Crystal record: DyNi3Au2 (P6/mmm)

The starting structure is that of HoCo3Ga2 (P6/mmm), with Ho replaced by Dy, Co replaced by Ni, and Ga replaced by Au.

VASP relaxed the atoms and the lattice in PBE, with PBE PAW potentials (Ni_pv, Dy_3, Au), a 520 eV cutoff, Gaussian smearing of 0.1 eV and 4×4×6 k-points along the computed cell's own vectors. The spins are collinear and spin–orbit coupling is left out, so no moment has an orbital part. An atom's moment is the part within a sphere round it, so the atoms' moments needn't add up to the cell's. In a test, a search of spin orders like the one below ended with antiparallel spins for three in four known antiferromagnets, and with parallel ones for seven in eight ferromagnets.

Computing times, on virtual CPUs of a shared Intel Xeon server
Method | k-points | Work | Runs | Total CPU time
PBE (VASP) | 4×4×6 | 1 cell of 18 atoms, relaxed | 4 | 3.3 h
A total includes any relaxation, mostly from another method's geometry, and further runs for band edges, spin states, other properties or references, whose cells and meshes can differ.

The 4f electrons of Dy are frozen in the core, as in Dy³⁺, so no computed moment includes theirs. By Hund's rules the free ion has 10 μB, from spin and orbit together, and a crystal's field can lower that. The PBE formation energy is against the pure elements, each relaxed by the same method, and has no fitted corrections. In a test on known compounds, such values lay typically 0.05 eV per atom from measured enthalpies, and over 0.18 in one case of ten. It doesn't show whether the crystal is stable against other compounds.

Net spin moment of the 18-atom cell, without the 4f electrons of Dy: PBE gives 1.13 μB
Formation energy: PBE gives −0.354 eV/atom
Volume: PBE gives 16.18 Å³ per atom

In PBE the state given has parallel spins, and no gap or one of under 0.1 eV. Its spins started with sizes of 1.5 μB on Ni. The crystal was first relaxed from a start with parallel spins, and two other patterns of signs were then tried at that geometry. The first state is the one given. The nearest other had no atom with a moment of 0.1 μB or more, with a net moment of 0.01 μB for this cell, and lay 1 meV per atom of Ni above it. So small a difference leaves the true order open. The relaxation kept the symmetry of the atoms and their starting spins. Any distortions of under 0.02 Å were then averaged out.

The crystal is hexagonal (P6/mmm). Its 18-atom cell in fractional coordinates:
a, b, c = 8.857, 8.857, 4.286 Å; α, β, γ = 90°, 90°, 120°
Ni 0.5 0.5 0
Ni 0.5 0 0
Ni 0 0.5 0
Ni 0.8176 0.1824 0
Ni 0.8176 0.6352 0
Ni 0.3648 0.1824 0
Ni 0.1824 0.8176 0
Ni 0.6352 0.8176 0
Ni 0.1824 0.3648 0
Dy 0 0 0
Dy 0.6667 0.3333 0.5
Dy 0.3333 0.6667 0.5
Au 0.6788 0.6788 0.5
Au 0.3212 0 0.5
Au 0 0.3212 0.5
Au 0.3212 0.3212 0.5
Au 0.6788 0 0.5
Au 0 0.6788 0.5

Spin moments in μB, without the 4f electrons of Dy, in the same order of atoms:
PBE: 0.19 0.19 0.19 0.11 0.11 0.11 0.11 0.11 0.11 −0.02 −0.02 −0.02 0.00 0.00 0.00 0.00 0.00 0.00